Computed properties of Ag2TaAsO6 (R-3)

This crystal was modelled from Li2TaNbO6 (R3; itself made from LiNbO3 by substitution) by replacing Nb by As, then replacing Li by Ag.

How was it computed?
We optimised the atoms and lattice with plane-wave PBE in our DFT code, keeping the symmetry. We then ran the hybrid HSE06@PBE (GPAW) on the result. For comparison we relaxed it with the machine-learned potential MACE-MPA-0.

Computing times, on virtual CPUs of a shared Intel Xeon (Granite Rapids) server
Method | k-points | One run
PBE (our DFT code) | 7×7×7 | 1.7 min on 1 CPU
r2SCAN (our DFT code) | 7×7×7 | 57 s on 1 CPU
HSE06@PBE (GPAW) | 4×4×4 | not given
MACE-MPA-0 | n/a | under 1 s on 1 CPU
One run is the wall time to compute the 10-atom cell from scratch, at fixed geometry with those k-points, plus any analysis of its bands, orbitals and charges, which differs between methods.

In PBE, the valence edge lies off the points of symmetry and was only roughly located, which at times puts the hole mass 10% or more off.

What does the calculation predict?
Property | Method and value
Band gap (eV) | PBE gives 1.34, HSE06@PBE gives 3.07
Formation energy (eV/atom) | PBE gives −1.282, MACE-MPA-0 gives −1.459
Volume per atom (Å³) | PBE gives 11.32, MACE-MPA-0 gives 11.55
Bulk modulus (GPa) | MACE-MPA-0 gives 181
Harmonic-mean electron mass (m_e) | PBE gives 0.494
Harmonic-mean hole mass (m_e) | PBE gives 1.88

In PBE the gap is indirect; the valence edge is mainly Ag d and O p; the conduction edge is mainly Ta d, As s and O p.

What is known of its stability?
At 0 K, PBE finds no imaginary vibration at the zone centre.

Where are the atoms?
The crystal is trigonal (R-3). Its primitive cell in POSCAR format:
Ag2TaAsO6
1.0
2.7057 -1.5621 -4.4625
-2.7057 -1.5621 -4.4625
0 3.1243 -4.4625
Ag O As Ta
2 6 1 1
Direct
0.755 0.755 0.755
0.2563 0.2563 0.2563
0.2457 0.7129 0.817
0.7129 0.817 0.2457
0.817 0.2457 0.7129
0.2984 0.1943 0.7656
0.7656 0.2984 0.1943
0.1943 0.7656 0.2984
0.0056 0.0056 0.0056
0.5056 0.5056 0.5056

Ta has 6 O at 2.01 Å; Ag has 3 O at 2.42 Å; As has 6 O at 1.87 Å.